CuSn4 (P4/nbm)

The starting structure is a calculated one from the Alexandria database (agm005545444).

How was it computed?
r2SCAN: meta-GGA DFT (our DFT code), gave the structure
PBEsol: plane-wave DFT (our DFT code), relaxed for itself
PET-OMat-S: machine-learned potential, relaxed for itself

Computing times, on virtual CPUs of a shared AMD EPYC server
Method | k-points | One run
r2SCAN (our DFT code) | 5×5×5 | 46 s on 1 CPU
r2SCAN (VASP) | 5×5×5 | not given
PBEsol (our DFT code) | 5×5×5 | 23 s on 1 CPU
MS0 (VASP) | 5×5×5 | not given
r2SCAN (our DFT code, second run) | 5×5×5 | 32 s on 1 CPU
HSEsol+SOC (our DFT code) | 5×5×5 | 2.6 min on 16 CPUs
HSE06 (our DFT code) | 5×5×5 | 53 s on 6 CPUs
PET-OMat-S | n/a | under 1 s on 1 CPU
One run is the wall time to compute the 10-atom cell from scratch, at fixed geometry with those k-points, plus any analysis of its bands, orbitals and charges, which differs between methods.

The density of states is a broadened average over interpolated bands, and can be 20% or more from the value at the Fermi level itself.

Where are the atoms?
The crystal is tetragonal (P4/nbm). Its primitive cell in extended XYZ format, in Å:
10
Lattice="6.3242 0 0 0 6.3242 0 0 0 6.0419" pbc="T T T"
Cu 0 0 0
Cu 3.162 3.162 0
Sn 5.105 4.381 1.581
Sn 4.381 5.105 4.461
Sn 1.943 5.105 1.581
Sn 1.219 4.381 4.461
Sn 1.219 1.943 1.581
Sn 1.943 1.219 4.461
Sn 4.381 1.219 1.581
Sn 5.105 1.943 4.461

What is known of its stability?
At 0 K, PBEsol finds no imaginary vibration at the zone centre. In r2SCAN it is unstable against its elements.

What does the calculation predict?
Property | r2SCAN | PBEsol | PET-OMat-S
Formation energy (eV/atom) | 0.132 | −0.027 | 0.007
Volume per atom (Å³) | 24.16 | 23.34 | 24.49
Bulk modulus (GPa) | n/a | 59 | 45
Density of states at E_F (states/eV per atom) | 0.42 | 0.42 | n/a
Highest phonon at Γ (cm⁻¹) | n/a | 147 | 145

It has no band gap in r2SCAN. It has none in HSEsol+SOC or HSE06 either.